Relaxed structures: WTi2SiC4

Films of WTi2SiC4 with (11-20) faces were cut to different thicknesses. Each has the bulk's composition, and bare surfaces. Indices refer to the conventional cell of the ordered crystal (P3m1). The in-plane lattice was held at the bulk's, and all atoms relaxed.

The (11-20) surface of WTi2SiC4 (P3m1), 4.8 Å film, relaxed in r2SCAN:
24
Lattice="10.8416 0 0 0 5.6144 0 0 0 16.2286" pbc="T T F"
C 5.191 0.776 6.503
Ti 3.207 1.037 6.459
C 0.169 1.094 6.5
C 2.666 2.941 6.474
C 8.074 4.619 6.478
Ti 6.05 4.665 6.481
Si 0.922 2.705 6.833
W 9.13 0.681 6.915
Si 0.687 0.102 8.114
C 2.552 0.114 8.114
Ti 5.941 1.756 8.114
C 8.013 1.904 8.114
C 5.431 3.727 8.114
W 8.735 3.779 8.114
C 0.081 3.858 8.114
Ti 3.381 3.868 8.114
W 9.13 0.681 9.313
Si 0.922 2.705 9.396
C 5.191 0.776 9.726
C 0.169 1.094 9.729
Ti 6.05 4.665 9.748
Ti 3.207 1.037 9.769
C 2.666 2.941 9.754
C 8.074 4.619 9.751

The (11-20) surface of WTi2SiC4 (P3m1), 4.8 Å film, relaxed in PBEsol:
24
Lattice="10.7786 0 0 0 5.5923 0 0 0 16.2286" pbc="T T F"
C 5.156 0.763 6.507
Ti 3.189 1.046 6.477
C 0.165 1.091 6.492
C 2.668 2.956 6.473
Ti 6.013 4.635 6.485
C 8.026 4.593 6.469
Si 0.923 2.705 6.836
W 9.07 0.671 6.909
Si 0.674 0.105 8.114
C 2.536 0.121 8.114
Ti 5.899 1.732 8.114
C 7.956 1.881 8.114
C 5.42 3.703 8.114
C 0.065 3.847 8.114
W 8.674 3.751 8.114
Ti 3.382 3.866 8.114
W 9.07 0.671 9.319
Si 0.923 2.705 9.393
C 5.156 0.763 9.721
C 0.165 1.091 9.737
Ti 6.013 4.635 9.744
Ti 3.189 1.046 9.752
C 2.668 2.956 9.756
C 8.026 4.593 9.759

The (11-20) surface of WTi2SiC4 (P3m1), 6.5 Å film, relaxed in r2SCAN:
32
Lattice="10.8416 0 0 0 5.6144 0 0 0 17.8429" pbc="T T F"
Ti 5.98 4.686 6.427
C 5.126 0.817 6.512
Ti 3.136 0.944 6.469
C 2.623 2.874 6.493
C 7.959 4.789 6.45
C 0.247 0.958 6.599
W 9.106 0.679 6.819
Si 0.899 2.638 6.901
C 8.186 2.044 7.907
Ti 6.088 1.821 7.975
C 0.08 3.751 8.12
Ti 3.411 3.758 8.087
C 5.513 3.754 8.108
Si 0.71 5.559 8.106
C 2.595 5.61 8.139
W 8.767 3.977 8.164
C 0.08 0.944 9.723
C 5.513 0.947 9.735
W 8.767 1.17 9.679
Si 0.71 2.752 9.737
C 2.595 2.803 9.704
Ti 3.411 0.951 9.756
Ti 6.088 4.628 9.867
C 8.186 4.851 9.936
Si 0.899 5.446 10.942
W 9.106 3.486 11.024
C 0.247 3.765 11.243
C 5.126 3.624 11.331
C 2.623 0.066 11.35
Ti 5.98 1.878 11.416
C 7.959 1.982 11.393
Ti 3.136 3.751 11.374

The (11-20) surface of WTi2SiC4 (P3m1), 6.5 Å film, relaxed in PBEsol:
32
Lattice="10.7786 0 0 0 5.5923 0 0 0 17.8429" pbc="T T F"
Ti 5.941 4.667 6.426
C 7.914 4.798 6.418
C 5.05 0.793 6.548
Ti 3.07 0.936 6.511
C 2.625 2.895 6.509
C 0.292 0.94 6.595
W 9.085 0.674 6.819
Si 0.899 2.644 6.924
C 8.151 2.037 7.861
Ti 6.075 1.799 7.962
C 0.018 3.734 8.123
Ti 3.439 3.744 8.094
C 5.56 3.742 8.114
Si 0.684 5.522 8.136
W 8.646 3.967 8.167
C 2.57 5.574 8.185
C 0.018 0.938 9.72
Ti 3.439 0.948 9.749
C 5.56 0.946 9.728
W 8.646 1.171 9.676
Si 0.684 2.726 9.707
C 2.57 2.778 9.658
Ti 6.075 4.595 9.881
C 8.151 4.833 9.982
Si 0.899 5.44 10.919
W 9.085 3.47 11.024
C 0.292 3.736 11.248
C 2.625 0.099 11.334
C 5.05 3.589 11.294
Ti 3.07 3.732 11.332
Ti 5.941 1.871 11.417
C 7.914 2.002 11.425

The (11-20) surface of WTi2SiC4 (P3m1), 8.1 Å film, relaxed in r2SCAN:
40
Lattice="10.8416 0 0 0 5.6144 0 0 0 19.4572" pbc="T T F"
C 5.419 0.87 6.396
C 2.552 2.834 6.408
C 8.042 4.645 6.363
Ti 6.019 4.663 6.379
Ti 3.406 1.05 6.529
C 0.015 1.005 6.711
W 8.938 0.739 6.772
Si 0.856 2.622 6.886
Ti 6.049 1.85 8.02
Ti 3.325 3.748 8.043
C 5.391 3.768 8.023
W 8.818 3.901 8.006
C 2.603 0.035 8.053
C 8.184 1.977 8.136
Si 0.724 5.602 8.126
C 0.098 3.769 8.157
C 0.116 0.922 9.729
C 5.444 0.948 9.729
W 8.848 0.89 9.729
Ti 3.353 0.964 9.729
Si 0.713 2.798 9.729
C 2.575 2.846 9.729
C 8.118 4.616 9.729
Ti 6.024 4.659 9.729
C 8.184 1.977 11.321
C 0.098 3.769 11.3
Si 0.724 5.602 11.331
C 2.603 0.035 11.404
Ti 6.049 1.85 11.437
Ti 3.325 3.748 11.414
C 5.391 3.768 11.435
W 8.818 3.901 11.451
Si 0.856 2.622 12.572
W 8.938 0.739 12.686
C 0.015 1.005 12.746
Ti 3.406 1.05 12.928
C 2.552 2.834 13.049
C 5.419 0.87 13.061
C 8.042 4.645 13.094
Ti 6.019 4.663 13.078
